GdCo9Si4 (I4/mcm)

The starting structure is Materials Project mp-1193590.

Method
VASP relaxed the atoms and the lattice in PBE+U, with PBE PAW potentials (Si, Co, Gd), a 520 eV cutoff, Gaussian smearing of 0.1 eV, U = 6 eV on Gd f and 5×5×5 k-points along the computed cell's own vectors. The spins are collinear and spin–orbit coupling is left out, so no moment has an orbital part. An atom's moment is the part within a sphere round it, so the atoms' moments needn't add up to the cell's. In a test, such moments on V to Ni lay typically 0.2 to 0.4 μB from measured ordered moments. In a test, a search of spin orders like the one below ended with antiparallel spins for three in four known antiferromagnets, and with parallel ones for seven in eight ferromagnets.

Computing times, on virtual CPUs of a shared Intel Xeon server
Method | k-points | Work | Runs | Total CPU time
PBE+U (VASP) | 5×5×5 | 1 cell of 28 atoms, relaxed | 4 | 14 h
A total includes any relaxation, mostly from another method's geometry, and further runs for band edges, spin states, other properties or references, whose cells and meshes can differ.

The PBE+U formation energy is against the pure elements, each relaxed by the same method, and has no fitted corrections. In a test on known compounds, such values lay typically 0.05 eV per atom from measured enthalpies, and over 0.18 in one case of ten. It doesn't show whether the crystal is stable against other compounds.

Results
Net spin moment of the 28-atom cell: PBE+U gives 4.03 μB
Formation energy: PBE+U gives −0.482 eV/atom
Volume: PBE+U gives 12.15 Å³ per atom

In PBE+U the state given has antiparallel spins that don't cancel, and no gap or one of under 0.1 eV. Its spins started with sizes of 2.5 μB on Co and 7 μB on Gd. The crystal was first relaxed from a start with the spin of Gd opposed to those of the 3d metals, and two other patterns of signs were then tried at that geometry. The first state is the one given. The nearest other had parallel spins, with a net moment of 23.87 μB for this cell, and lay 4 meV per atom of Co or Gd above it. So small a difference leaves the true order open. The relaxation kept the symmetry of the atoms and their starting spins. Any distortions of under 0.02 Å were then averaged out.

Structure
The crystal is tetragonal, I4/mcm (No. 140), with a = 7.708 Å, c = 11.447 Å. These and the sites are of the conventional cell, and the computed one has 28 atoms.

Element | Site | Position | Spin moment in PBE+U (μB)
Si | 16l | 0.3319, 0.1681, 0.1219 | 0.02
Co | 16k | 0.0702, 0.1983, 0 | −0.95
Co | 16l | 0.1312, 0.3688, 0.1805 | −0.34
Co | 4d | 0, 1/2, 0 | −0.34
Gd | 4a | 0, 0, 1/4 | 6.93

Experiment
The measured lattice constant a is 7.76301 Å at 295 K (El-Hagary, 2005; one of 2 reports), while PBE+U gives 7.708 Å. The measured lattice constant c is 11.4865 Å at 295 K (El-Hagary, 2005; one of 2 reports), while PBE+U gives 11.447 Å. The measured saturation moment per atom is 0.3581 μB at 3 K (Özcan, 2005; it includes the orbital moment), while PBE+U gives 0.14 μB.